Computed properties of Y2VNiO6 (R-3)

Y2VNiO6 was derived from La2MnNiO6 (R-3) by replacing Mn by V, then replacing La by Y. Under r2SCAN, the cell relaxed in another spin state than its last run found. The relaxed state has a net moment of 2.0 μB per cell, against 1.0, and lies 0.361 eV per cell higher. The last r2SCAN run on this cell left a force of 0.09 eV/Å and a stress of 1.3 GPa, so it isn't at rest in the electronic state that this run found.

How was it computed?
VASP relaxed the cell in r2SCAN, with PBE PAW potentials (O, V_sv, Ni, Y_sv), a 520 eV cutoff, Gaussian smearing of 0.1 eV. That geometry also served for the hybrid HSE06 (VASP). A copy was also relaxed with the machine-learned potential MACE-MPA-0.

Computing times, on virtual CPUs of a shared AMD EPYC server
Method | k-points | One run
r2SCAN (VASP) | 7×7×7 | 7.5 min on 16 CPUs
HSE06 (VASP) | 4×4×4 | 50 min on 16 CPUs
MACE-MPA-0 | n/a | under 1 s on 1 CPU
One run is the wall time to compute the 10-atom cell from scratch, at fixed geometry with those k-points, plus any analysis of its bands, orbitals and charges, which differs between methods.

r2SCAN tends to overstate a metal's moments. r2SCAN often misses the gap of magnetic compounds like this one. The spins were started parallel, and another order may lie lower.

Where are the atoms?
The crystal is trigonal (R-3). Its primitive cell in POSCAR format:
Y2VNiO6
1.0
-2.7286 1.5753 4.2589
0 -3.1507 4.2589
2.7286 1.5753 4.2589
O V Ni Y
6 1 1 2
Direct
0.2681 0.6474 0.8372
0.7319 0.3526 0.1628
0.8372 0.2681 0.6474
0.1628 0.7319 0.3526
0.6474 0.8372 0.2681
0.3526 0.1628 0.7319
0.5 0.5 0.5
0 0 0
0.2553 0.2553 0.2553
0.7447 0.7447 0.7447

What does the calculation predict?
Property | Method and value
Spin moment per atom (μB) | HSE06 gives 0.30
Volume per atom (Å³) | MACE-MPA-0 gives 11.62

PBEsol+DMFT in the program w2dynamics has no result, as its self-consistent loop didn't settle.

What is known of its stability?
At 0 K, MACE-MPA-0 finds it unstable, with imaginary vibration at the zone centre (down to 48i cm⁻¹).